Relaxed structures: Cu2ZnSnSe4

Shear strain was applied to Cu2ZnSnSe4 between [110] and [001]. The strain is the decrease of the right angle between them, in hundredths of a radian. Only the atoms relaxed in the strained cells.

Cu2ZnSnSe4 (I-4), relaxed in PBEsol+D3(BJ) (GPAW):
{"group": "I-4", "cell": {"a": 5.605, "c": 11.202}, "sites": [["Cu", "2a", 0, 0, 0], ["Cu", "2d", 0, 0.5, 0.75], ["Se", "8g", 0.2301, 0.2611, 0.8808], ["Sn", "2c", 0, 0.5, 0.25], ["Zn", "2b", 0, 0, 0.5]]}

Cu2ZnSnSe4 (I-4), relaxed in LDA (CP2K):
{"group": "I-4", "cell": {"a": 5.619, "c": 11.221}, "sites": [["Cu", "2a", 0, 0, 0], ["Cu", "2d", 0, 0.5, 0.75], ["Se", "8g", 0.2308, 0.2599, 0.8804], ["Sn", "2c", 0, 0.5, 0.25], ["Zn", "2b", 0, 0, 0.5]]}

Cu2ZnSnSe4 (I-4), +1.5% shear strain between [110] and [001], relaxed in r2SCAN (our DFT code):
8
Lattice="0.0427 5.692 -4.0299 0.0427 5.692 4.0299 3.9872 -5.6618 0" pbc="T T T"
Sn 2.03 2.862 -2.017
Se 0.165 7.057 -2.045
Se 1.983 -1.352 -0.106
Zn 4.025 0.031 0.003
Cu 4.064 5.722 0.001
Se 2.087 4.34 0.103
Se 3.944 1.4 2.048
Cu 2.023 2.861 2.013

Cu2ZnSnSe4 (I-4), +1.5% shear strain between [110] and [001], relaxed in PBEsol (our DFT code):
8
Lattice="0.0424 5.658 -4.0013 0.0424 5.658 4.0013 3.9589 -5.628 0" pbc="T T T"
Sn 2.016 2.844 -2.003
Se 0.187 7.006 -2.04
Se 1.959 -1.335 -0.128
Zn 3.996 0.031 0.002
Cu 4.034 5.688 0.001
Se 2.082 4.323 0.126
Se 3.893 1.382 2.042
Cu 2.009 2.843 1.999

Cu2ZnSnSe4 (I-4), +1.5% shear strain between [110] and [001], relaxed in r2SCAN+D3(BJ) (our DFT code):
8
Lattice="0.0425 5.6588 -4.0057 0.0425 5.6588 4.0057 3.9632 -5.6287 0" pbc="T T T"
Sn 2.018 2.845 -2.005
Se 0.167 7.014 -2.033
Se 1.971 -1.342 -0.108
Zn 4.001 0.03 0.003
Cu 4.038 5.688 0.001
Se 2.076 4.316 0.106
Se 3.917 1.39 2.035
Cu 2.01 2.844 2.001

Cu2ZnSnSe4 (I-4), +1.5% shear strain between [110] and [001], relaxed in HISS (our DFT code):
8
Lattice="0.0428 5.678 -4.0381 0.0428 5.678 4.0381 3.9953 -5.6479 0" pbc="T T T"
Sn 2.038 2.854 -2.022
Se 0.12 7.053 -2.031
Se 2.003 -1.363 -0.056
Zn 4.032 0.03 0.003
Cu 4.068 5.708 -0.002
Se 2.07 4.311 0.056
Se 4.003 1.415 2.031
Cu 2.028 2.854 2.02

Cu2ZnSnSe4 (I-4), +1.5% shear strain between [110] and [001], relaxed in HSE06 (VASP):
8
Lattice="0.043 5.7112 -4.0529 0.043 5.7112 4.0529 4.0099 -5.6809 0" pbc="T T T"
Sn 2.043 2.871 -2.029
Se 0.13 7.092 -2.046
Se 2.005 -1.369 -0.07
Zn 4.049 0.031 0.004
Cu 4.085 5.741 -0.001
Se 2.088 4.339 0.068
Se 4.004 1.42 2.048
Cu 2.033 2.871 2.026

Cu2ZnSnSe4 (I-4), +3% shear strain between [110] and [001], relaxed in r2SCAN (our DFT code):
8
Lattice="0.0855 5.692 -4.0299 0.0855 5.692 4.0299 3.9444 -5.6316 0" pbc="T T T"
Sn 2.045 2.878 -2.02
Se 0.225 7.054 -2.044
Se 1.982 -1.336 -0.107
Zn 4.021 0.062 0.006
Cu 4.097 5.751 0.002
Se 2.129 4.354 0.102
Se 3.962 1.432 2.049
Cu 2.031 2.874 2.012

Cu2ZnSnSe4 (I-4), +3% shear strain between [110] and [001], relaxed in PBEsol (our DFT code):
8
Lattice="0.0849 5.658 -4.0013 0.0849 5.658 4.0013 3.9165 -5.598 0" pbc="T T T"
Sn 2.031 2.86 -2.005
Se 0.247 7.004 -2.039
Se 1.959 -1.32 -0.129
Zn 3.991 0.062 0.004
Cu 4.067 5.717 0.003
Se 2.123 4.337 0.125
Se 3.912 1.414 2.044
Cu 2.017 2.858 1.997

Cu2ZnSnSe4 (I-4), +3% shear strain between [110] and [001], relaxed in r2SCAN+D3(BJ) (our DFT code):
8
Lattice="0.085 5.6588 -4.0057 0.085 5.6588 4.0057 3.9207 -5.5987 0" pbc="T T T"
Sn 2.033 2.861 -2.008
Se 0.228 7.012 -2.032
Se 1.971 -1.326 -0.11
Zn 3.996 0.062 0.006
Cu 4.071 5.717 0.002
Se 2.117 4.33 0.105
Se 3.936 1.423 2.037
Cu 2.017 2.858 1.999

Cu2ZnSnSe4 (I-4), +3% shear strain between [110] and [001], relaxed in HISS (our DFT code):
8
Lattice="0.0857 5.678 -4.0381 0.0857 5.678 4.0381 3.9525 -5.6178 0" pbc="T T T"
Sn 2.056 2.869 -2.024
Se 0.183 7.047 -2.03
Se 2 -1.345 -0.057
Zn 4.028 0.061 0.006
Cu 4.099 5.738 -0.004
Se 2.109 4.323 0.056
Se 4.023 1.45 2.032
Cu 2.036 2.869 2.021

Cu2ZnSnSe4 (I-4), +3% shear strain between [110] and [001], relaxed in HSE06 (VASP):
8
Lattice="0.086 5.7112 -4.0529 0.086 5.7112 4.0529 3.967 -5.6506 0" pbc="T T T"
Sn 2.063 2.885 -2.031
Se 0.195 7.086 -2.045
Se 2 -1.351 -0.069
Zn 4.043 0.06 0.007
Cu 4.114 5.773 -0.003
Se 2.126 4.352 0.067
Se 4.025 1.455 2.047
Cu 2.042 2.887 2.027

Cu2ZnSnSe4 (I-4), +4.5% shear strain between [110] and [001], relaxed in r2SCAN (our DFT code):
8
Lattice="0.1282 5.692 -4.0299 0.1282 5.692 4.0299 3.9017 -5.6014 0" pbc="T T T"
Sn 2.06 2.894 -2.022
Se 0.286 7.052 -2.044
Se 1.981 -1.32 -0.109
Zn 4.016 0.094 0.009
Cu 4.13 5.779 0.003
Se 2.169 4.368 0.102
Cu 2.039 2.888 2.01
Se 3.981 1.465 2.051

Cu2ZnSnSe4 (I-4), +4.5% shear strain between [110] and [001], relaxed in PBEsol (our DFT code):
8
Lattice="0.1273 5.658 -4.0013 0.1273 5.658 4.0013 3.874 -5.568 0" pbc="T T T"
Sn 2.046 2.877 -2.007
Se 0.308 7.003 -2.038
Se 1.958 -1.304 -0.131
Zn 3.986 0.093 0.007
Cu 4.1 5.745 0.005
Se 2.163 4.352 0.124
Se 3.931 1.446 2.046
Cu 2.025 2.871 1.995

Cu2ZnSnSe4 (I-4), +4.5% shear strain between [110] and [001], relaxed in PBEsol+D3(BJ) (GPAW):
8
Lattice="0.1261 5.6009 -3.9634 0.1261 5.6009 3.9634 3.8373 -5.5118 0" pbc="T T T"
Sn 2.027 2.848 -1.989
Se 0.304 6.928 -2.013
Se 1.947 -1.289 -0.129
Zn 3.947 0.092 0.009
Cu 4.059 5.687 0.004
Se 2.14 4.309 0.12
Se 3.898 1.432 2.022
Cu 2 2.842 1.976

Cu2ZnSnSe4 (I-4), +4.5% shear strain between [110] and [001], relaxed in vdW-DF2 (VASP):
8
Lattice="0.134 5.9585 -4.2104 0.134 5.9585 4.2104 4.0764 -5.8637 0" pbc="T T T"
Sn 2.153 3.03 -2.112
Se 0.298 7.382 -2.136
Se 2.069 -1.378 -0.117
Zn 4.201 0.1 0.007
Cu 4.319 6.048 0.003
Se 2.262 4.576 0.112
Se 4.15 1.527 2.141
Cu 2.136 3.022 2.102

Cu2ZnSnSe4 (I-4), +4.5% shear strain between [110] and [001], relaxed in r2SCAN+D3(BJ) (our DFT code):
8
Lattice="0.1274 5.6588 -4.0057 0.1274 5.6588 4.0057 3.8783 -5.5687 0" pbc="T T T"
Sn 2.048 2.878 -2.01
Se 0.288 7.009 -2.031
Se 1.971 -1.311 -0.112
Zn 3.992 0.094 0.009
Cu 4.104 5.746 0.003
Se 2.158 4.344 0.105
Se 3.955 1.455 2.039
Cu 2.024 2.871 1.998

Cu2ZnSnSe4 (I-4), +4.5% shear strain between [110] and [001], relaxed in HISS (our DFT code):
8
Lattice="0.1285 5.678 -4.0381 0.1285 5.678 4.0381 3.9096 -5.5876 0" pbc="T T T"
Sn 2.074 2.884 -2.027
Se 0.245 7.042 -2.029
Se 1.997 -1.328 -0.058
Zn 4.023 0.092 0.01
Cu 4.13 5.768 -0.005
Se 2.149 4.336 0.055
Se 4.043 1.485 2.032
Cu 2.044 2.884 2.022

Cu2ZnSnSe4 (I-4), +4.5% shear strain between [110] and [001], relaxed in HSE06 (VASP):
8
Lattice="0.1289 5.7112 -4.0529 0.1289 5.7112 4.0529 3.924 -5.6203 0" pbc="T T T"
Sn 2.081 2.9 -2.034
Se 0.258 7.082 -2.044
Se 1.997 -1.335 -0.07
Zn 4.037 0.091 0.011
Cu 4.146 5.803 -0.004
Se 2.166 4.364 0.066
Se 4.045 1.49 2.048
Cu 2.051 2.903 2.027

Cu2ZnSnSe4 (I-4), +4.5% shear strain between [110] and [001], relaxed in LDA (CP2K):
8
Lattice="0.1264 5.6113 -3.9729 0.1264 5.6113 3.9729 3.8465 -5.522 0" pbc="T T T"
Sn 2.036 2.853 -1.993
Se 0.297 6.948 -2.021
Se 1.945 -1.297 -0.121
Zn 3.955 0.092 0.007
Cu 4.069 5.698 0.005
Se 2.143 4.312 0.113
Se 3.914 1.438 2.028
Cu 2.012 2.848 1.981
